Relaxed structures: Co3O4

Hydrostatic pressure was applied to Co3O4. The atoms and the lattice relaxed at each pressure.

Co3O4 (Fd-3m), at 1.5 GPa, spin-polarized, relaxed in PBE (VASP):
{"group": "Fd-3m", "origin": 2, "cell": {"a": 8.075}, "sites": [["Co", "8b", 0.125, 0.125, 0.625], ["Co", "16c", 0, 0, 0], ["O", "32e", 0.0126, 0.0126, 0.2374]]}

Co3O4 (Fd-3m), at 3 GPa, spin-polarized, relaxed in PBE (VASP):
{"group": "Fd-3m", "origin": 2, "cell": {"a": 8.057}, "sites": [["Co", "8b", 0.125, 0.125, 0.625], ["Co", "16c", 0, 0, 0], ["O", "32e", 0.0125, 0.0125, 0.2375]]}

Co3O4 (Fd-3m), at 4.5 GPa, spin-polarized, relaxed in PBE (VASP):
{"group": "Fd-3m", "origin": 2, "cell": {"a": 8.039}, "sites": [["Co", "8a", 0.125, 0.125, 0.125], ["Co", "16d", 0, 0, 0.5], ["O", "32e", 0.0124, 0.0124, 0.7376]]}
